Computed properties of Y2TiMnGa2B (Cm)

Y2TiMnGa2B was built from Y2Mn2Ga2C (C2/m) by replacing C by B, then replacing 50% of the Mn by Ti in an ordered pattern.

How was it computed?
Our DFT code relaxed the cell in r2SCAN, with our DFT code's soft PAW datasets, plane waves to 500 eV, Gaussian smearing of 0.1 eV. A copy was also relaxed with the hybrid HSE06 (our DFT code).

Computing times, on virtual CPUs of a shared AMD EPYC server
Method | k-points | One run
r2SCAN (our DFT code) | 11×11×6 | 2.1 min on 4 CPUs
r2SCAN+rVV10 (our DFT code) | 11×11×6 | 2.7 min on 2 CPUs
TASK (VASP) | 11×11×6 | not given
HSE06 (our DFT code) | 9×9×5 | 2.4 min on 12 CPUs
One run is the wall time to compute the 7-atom cell from scratch, at fixed geometry with those k-points, plus any analysis of its bands, orbitals and charges, which differs between methods.

r2SCAN tends to overstate a metal's moments. The formation energy's elemental references include antiferromagnetic fcc Mn. HSE06 tends to make a metal's bands too wide and its moments too large, so a GGA is often nearer to measurement. Bulk Y2TiMnGa2B was computed with parallel spins. At its relaxed geometry under PBEsol, the lower of two antiparallel starts ends about 25 meV per magnetic atom higher, and no other order was tried. That test may not hold for r2SCAN, which finds much larger moments.

Where are the atoms?
{"space_group": "Cm (No. 8)", "abc_angstrom": [11.502, 3.881, 7.33], "angles": [90, 125.19, 90], "sites": [["B", "2a", 0.9938, 0, 0.9968], ["Ti", "2a", 0.2028, 0, 0.0809], ["Mn", "2a", 0.7948, 0, 0.9193], ["Ga", "2a", 0.1378, 0, 0.6673], ["Ga", "2a", 0.8728, 0, 0.3394], ["Y", "2a", 0.4322, 0, 0.7088], ["Y", "2a", 0.5659, 0, 0.2876]]}

What does the calculation predict?
Formation energy (eV/atom): r2SCAN gives −0.457, HSE06 gives −0.397
Spin moment per atom (μB): r2SCAN gives 0.42, HSE06 gives 0.43
Volume per atom (Å³): r2SCAN gives 19.10, HSE06 gives 19.62
Bulk modulus (GPa): r2SCAN gives 81

It has no band gap in r2SCAN. It has none in HSE06 either. PBEsol in our DFT code disagrees on the spin moment per atom, giving 0.16 μB. The machine-learned potential MACE-MPA-0 disagrees on the bulk modulus, giving 59 GPa.

What is known of its stability?
At 0 K, PBEsol in our DFT code finds no imaginary vibration at the zone centre. Its r2SCAN energy of mixing from Y2Mn2Ga2B and Y2Ti2Ga2B in the C2/m structure is −106 meV/atom.